Relaxed structures: InGaAl2N4

In InGaAl2N4, one Al atom in 8 (site 2 of 2) was replaced by Mg or Ge. All runs used one cell of 32 atoms, in which the atoms and the lattice relaxed.

Mg substituting for Al (site 2 of 2) in InGaAl2N4 (Pm), 1 in 8, relaxed in PBE (VASP):
32
Lattice="-5.3172 0 5.6984 5.3287 0 5.7092 5.3229 6.4959 0.0054" pbc="T T T"
In 2.711 3.245 1.871
N 4.892 6.489 1.92
Al 0.012 1.624 2.871
Al 5.348 4.872 2.91
N 1.897 1.634 2.991
N 2.019 4.872 2.988
Ga -2.642 1.619 4.743
N -0.635 1.645 4.732
Ga 2.681 1.629 4.749
N 4.688 1.603 4.738
Ga 2.706 4.872 4.754
N 4.72 4.872 4.78
Ga 8.007 4.872 4.791
N 1.923 0.017 5.588
N 7.246 3.231 5.593
N 1.925 3.252 5.584
N 1.925 6.492 5.584
Al 0.002 0.031 5.668
Al 5.325 3.216 5.673
Al -0.001 3.263 5.696
N -0.485 0.128 7.509
N 4.838 3.12 7.515
In -2.62 0.01 7.574
In 2.717 0.003 7.574
In 2.703 3.238 7.579
N -0.425 3.255 7.618
Al 0.017 1.624 8.575
Mg 5.315 4.872 8.607
N 1.903 1.614 8.694
N 1.93 4.872 8.704
N 4.644 4.872 10.629
Al 5.328 6.481 11.405

Ge substituting for Al (site 2 of 2) in InGaAl2N4 (Pm), 1 in 8, relaxed in PBE (VASP):
32
Lattice="-5.3412 0 5.6778 5.351 0 5.687 5.3461 6.5113 0.0046" pbc="T T T"
N -0.436 0.005 1.886
In 2.72 3.244 1.865
Al 0.042 1.614 2.891
Al 5.377 4.883 2.872
N 1.912 1.642 2.978
N 1.913 4.883 2.969
Ga -2.665 1.625 4.732
N -0.633 1.627 4.744
Ga 2.681 1.631 4.736
N 4.713 1.629 4.749
N 4.707 4.883 4.739
Ga 7.997 4.883 4.745
Ga 2.683 4.883 4.756
N 1.928 0.004 5.561
N 1.935 3.258 5.56
Al 5.363 3.258 5.635
N 7.274 3.251 5.566
N 1.935 6.509 5.56
Al 5.363 6.509 5.635
Al 0.026 3.232 5.666
In 2.725 0.012 7.547
In -2.667 0.003 7.564
N -0.451 0 7.57
N -0.431 3.25 7.568
In 2.679 3.253 7.569
N 4.895 3.256 7.575
Al 0.047 1.642 8.573
Ge 5.386 4.883 8.562
N 1.917 1.614 8.661
N 1.909 4.883 8.661
N 4.715 4.883 10.433
Al 0.031 0.024 11.349
